Relaxed structures: TaWV2S8

In TaWV2S8, every V atom was replaced by Zr, Nb, Mo or Sn. Each began in the structure of TaWV2S8, and the atoms and the lattice relaxed within its symmetry.

TaWV2S8 (P3m1), spin-polarized, relaxed in rVV10:
{"group": "P3m1", "cell": {"a": 3.255, "c": 24.411}, "sites": [["S", "1a", 0, 0, 0.0634], ["S", "1a", 0, 0, 0.1919], ["S", "1a", 0, 0, 0.5615], ["S", "1a", 0, 0, 0.683], ["S", "1c", "2/3", "1/3", 0.3163], ["S", "1c", "2/3", "1/3", 0.4378], ["S", "1c", "2/3", "1/3", 0.8071], ["S", "1c", "2/3", "1/3", 0.9391], ["Ta", "1a", 0, 0, 0.873], ["V", "1a", 0, 0, 0.3771], ["V", "1c", "2/3", "1/3", 0.6222], ["W", "1c", "2/3", "1/3", 0.1277]]}

TaWV2S8 (P3m1), spin-polarized, relaxed in HSE06+D3(BJ):
{"group": "P3m1", "cell": {"a": 3.161, "c": 23.521}, "sites": [["S", "1a", 0, 0, 0.0612], ["S", "1a", 0, 0, 0.1926], ["S", "1a", 0, 0, 0.5612], ["S", "1a", 0, 0, 0.6853], ["S", "1c", "2/3", "1/3", 0.3143], ["S", "1c", "2/3", "1/3", 0.4384], ["S", "1c", "2/3", "1/3", 0.8057], ["S", "1c", "2/3", "1/3", 0.9415], ["Ta", "1a", 0, 0, 0.8735], ["V", "1a", 0, 0, 0.3763], ["V", "1c", "2/3", "1/3", 0.6233], ["W", "1c", "2/3", "1/3", 0.1269]]}

TaWZr2S8 (P3m1), relaxed in rVV10:
{"group": "P3m1", "cell": {"a": 3.436, "c": 24.703}, "sites": [["S", "1a", 0, 0, 0.0623], ["S", "1a", 0, 0, 0.1848], ["S", "1a", 0, 0, 0.561], ["S", "1a", 0, 0, 0.6926], ["S", "1c", "2/3", "1/3", 0.3066], ["S", "1c", "2/3", "1/3", 0.4383], ["S", "1c", "2/3", "1/3", 0.8143], ["S", "1c", "2/3", "1/3", 0.9399], ["Ta", "1a", 0, 0, 0.8768], ["W", "1c", "2/3", "1/3", 0.1236], ["Zr", "1a", 0, 0, 0.3727], ["Zr", "1c", "2/3", "1/3", 0.6269]]}

TaWZr2S8 (P3m1), relaxed in HSE06+D3(BJ):
{"group": "P3m1", "cell": {"a": 3.348, "c": 23.809}, "sites": [["S", "1a", 0, 0, 0.061], ["S", "1a", 0, 0, 0.1858], ["S", "1a", 0, 0, 0.5597], ["S", "1a", 0, 0, 0.6944], ["S", "1c", "2/3", "1/3", 0.3051], ["S", "1c", "2/3", "1/3", 0.4398], ["S", "1c", "2/3", "1/3", 0.8128], ["S", "1c", "2/3", "1/3", 0.9412], ["Ta", "1a", 0, 0, 0.8768], ["W", "1c", "2/3", "1/3", 0.1234], ["Zr", "1a", 0, 0, 0.3727], ["Zr", "1c", "2/3", "1/3", 0.6273]]}

TaWNb2S8 (P3m1), relaxed in rVV10:
{"group": "P3m1", "cell": {"a": 3.33, "c": 24.659}, "sites": [["Nb", "1a", 0, 0, 0.3747], ["Nb", "1c", "2/3", "1/3", 0.6247], ["S", "1a", 0, 0, 0.0627], ["S", "1a", 0, 0, 0.1879], ["S", "1a", 0, 0, 0.5603], ["S", "1a", 0, 0, 0.6891], ["S", "1c", "2/3", "1/3", 0.3101], ["S", "1c", "2/3", "1/3", 0.439], ["S", "1c", "2/3", "1/3", 0.8112], ["S", "1c", "2/3", "1/3", 0.9397], ["Ta", "1a", 0, 0, 0.8753], ["W", "1c", "2/3", "1/3", 0.1253]]}

TaWNb2S8 (P3m1), relaxed in HSE06+D3(BJ):
{"group": "P3m1", "cell": {"a": 3.237, "c": 23.642}, "sites": [["Nb", "1a", 0, 0, 0.3749], ["Nb", "1c", "2/3", "1/3", 0.6246], ["S", "1a", 0, 0, 0.0611], ["S", "1a", 0, 0, 0.1896], ["S", "1a", 0, 0, 0.5585], ["S", "1a", 0, 0, 0.6907], ["S", "1c", "2/3", "1/3", 0.3087], ["S", "1c", "2/3", "1/3", 0.4408], ["S", "1c", "2/3", "1/3", 0.8091], ["S", "1c", "2/3", "1/3", 0.9415], ["Ta", "1a", 0, 0, 0.8752], ["W", "1c", "2/3", "1/3", 0.1253]]}

TaWMo2S8 (P3m1), relaxed in r2SCAN+D3(BJ):
{"group": "P3m1", "cell": {"a": 3.208, "c": 24.611}, "sites": [["Mo", "1a", 0, 0, 0.3753], ["Mo", "1c", "2/3", "1/3", 0.6244], ["S", "1a", 0, 0, 0.0628], ["S", "1a", 0, 0, 0.1885], ["S", "1a", 0, 0, 0.5618], ["S", "1a", 0, 0, 0.687], ["S", "1c", "2/3", "1/3", 0.3127], ["S", "1c", "2/3", "1/3", 0.4379], ["S", "1c", "2/3", "1/3", 0.8102], ["S", "1c", "2/3", "1/3", 0.9392], ["Ta", "1a", 0, 0, 0.8747], ["W", "1c", "2/3", "1/3", 0.1256]]}

TaWMo2S8 (P3m1), relaxed in rVV10:
{"group": "P3m1", "cell": {"a": 3.253, "c": 24.766}, "sites": [["Mo", "1a", 0, 0, 0.3752], ["Mo", "1c", "2/3", "1/3", 0.6243], ["S", "1a", 0, 0, 0.0623], ["S", "1a", 0, 0, 0.1891], ["S", "1a", 0, 0, 0.5612], ["S", "1a", 0, 0, 0.6874], ["S", "1c", "2/3", "1/3", 0.3121], ["S", "1c", "2/3", "1/3", 0.4384], ["S", "1c", "2/3", "1/3", 0.8097], ["S", "1c", "2/3", "1/3", 0.9398], ["Ta", "1a", 0, 0, 0.8747], ["W", "1c", "2/3", "1/3", 0.1257]]}

TaWMo2S8 (P3m1), relaxed in HSE06+D3(BJ):
{"group": "P3m1", "cell": {"a": 3.156, "c": 23.724}, "sites": [["Mo", "1a", 0, 0, 0.3751], ["Mo", "1c", "2/3", "1/3", 0.6244], ["S", "1a", 0, 0, 0.0604], ["S", "1a", 0, 0, 0.1909], ["S", "1a", 0, 0, 0.5597], ["S", "1a", 0, 0, 0.6891], ["S", "1c", "2/3", "1/3", 0.3105], ["S", "1c", "2/3", "1/3", 0.4399], ["S", "1c", "2/3", "1/3", 0.8077], ["S", "1c", "2/3", "1/3", 0.9419], ["Ta", "1a", 0, 0, 0.8748], ["W", "1c", "2/3", "1/3", 0.1257]]}

TaWSn2S8 (P3m1), unstable to distortion according to a learned potential, relaxed in r2SCAN+D3(BJ):
{"group": "P3m1", "cell": {"a": 3.404, "c": 24.565}, "sites": [["S", "1a", 0, 0, 0.0633], ["S", "1a", 0, 0, 0.1844], ["S", "1a", 0, 0, 0.5609], ["S", "1a", 0, 0, 0.6929], ["S", "1c", "2/3", "1/3", 0.3065], ["S", "1c", "2/3", "1/3", 0.4385], ["S", "1c", "2/3", "1/3", 0.8146], ["S", "1c", "2/3", "1/3", 0.9388], ["Sn", "1a", 0, 0, 0.3727], ["Sn", "1c", "2/3", "1/3", 0.627], ["Ta", "1a", 0, 0, 0.8765], ["W", "1c", "2/3", "1/3", 0.1238]]}

TaWSn2S8 (P3m1), unstable to distortion according to a learned potential, relaxed in rVV10:
{"group": "P3m1", "cell": {"a": 3.463, "c": 24.463}, "sites": [["S", "1a", 0, 0, 0.0627], ["S", "1a", 0, 0, 0.1858], ["S", "1a", 0, 0, 0.5584], ["S", "1a", 0, 0, 0.6939], ["S", "1c", "2/3", "1/3", 0.3057], ["S", "1c", "2/3", "1/3", 0.4411], ["S", "1c", "2/3", "1/3", 0.8131], ["S", "1c", "2/3", "1/3", 0.9393], ["Sn", "1a", 0, 0, 0.3736], ["Sn", "1c", "2/3", "1/3", 0.6262], ["Ta", "1a", 0, 0, 0.8759], ["W", "1c", "2/3", "1/3", 0.1242]]}

TaWSn2S8 (P3m1), unstable to distortion according to a learned potential, relaxed in HSE06+D3(BJ):
{"group": "P3m1", "cell": {"a": 3.36, "c": 23.715}, "sites": [["S", "1a", 0, 0, 0.0613], ["S", "1a", 0, 0, 0.1863], ["S", "1a", 0, 0, 0.5591], ["S", "1a", 0, 0, 0.695], ["S", "1c", "2/3", "1/3", 0.3044], ["S", "1c", "2/3", "1/3", 0.4402], ["S", "1c", "2/3", "1/3", 0.8125], ["S", "1c", "2/3", "1/3", 0.9411], ["Sn", "1a", 0, 0, 0.3725], ["Sn", "1c", "2/3", "1/3", 0.6271], ["Ta", "1a", 0, 0, 0.8766], ["W", "1c", "2/3", "1/3", 0.1238]]}

TaWSn2S8 (P3m1), held on the lattice of TaWV2S8, relaxed in r2SCAN+D3(BJ):
{"group": "P3m1", "cell": {"a": 3.212, "c": 24.325}, "sites": [["S", "1a", 0, 0, 0.0604], ["S", "1a", 0, 0, 0.1872], ["S", "1a", 0, 0, 0.5588], ["S", "1a", 0, 0, 0.6955], ["S", "1c", "2/3", "1/3", 0.3052], ["S", "1c", "2/3", "1/3", 0.4415], ["S", "1c", "2/3", "1/3", 0.8107], ["S", "1c", "2/3", "1/3", 0.9407], ["Sn", "1a", 0, 0, 0.3733], ["Sn", "1c", "2/3", "1/3", 0.6273], ["Ta", "1a", 0, 0, 0.8756], ["W", "1c", "2/3", "1/3", 0.1238]]}

TaWSn2S8 (P3m1), held on the lattice of TaWV2S8, relaxed in rVV10:
{"group": "P3m1", "cell": {"a": 3.255, "c": 24.409}, "sites": [["S", "1a", 0, 0, 0.0595], ["S", "1a", 0, 0, 0.1878], ["S", "1a", 0, 0, 0.5565], ["S", "1a", 0, 0, 0.6968], ["S", "1c", "2/3", "1/3", 0.304], ["S", "1c", "2/3", "1/3", 0.4439], ["S", "1c", "2/3", "1/3", 0.8101], ["S", "1c", "2/3", "1/3", 0.9415], ["Sn", "1a", 0, 0, 0.3739], ["Sn", "1c", "2/3", "1/3", 0.6268], ["Ta", "1a", 0, 0, 0.8756], ["W", "1c", "2/3", "1/3", 0.1237]]}

TaWSn2S8 (P3m1), held on the lattice of TaWV2S8, relaxed in HSE06+D3(BJ):
{"group": "P3m1", "cell": {"a": 3.161, "c": 23.516}, "sites": [["S", "1a", 0, 0, 0.0583], ["S", "1a", 0, 0, 0.1894], ["S", "1a", 0, 0, 0.5566], ["S", "1a", 0, 0, 0.6976], ["S", "1c", "2/3", "1/3", 0.3032], ["S", "1c", "2/3", "1/3", 0.4437], ["S", "1c", "2/3", "1/3", 0.8082], ["S", "1c", "2/3", "1/3", 0.9429], ["Sn", "1a", 0, 0, 0.3734], ["Sn", "1c", "2/3", "1/3", 0.6273], ["Ta", "1a", 0, 0, 0.8754], ["W", "1c", "2/3", "1/3", 0.1239]]}
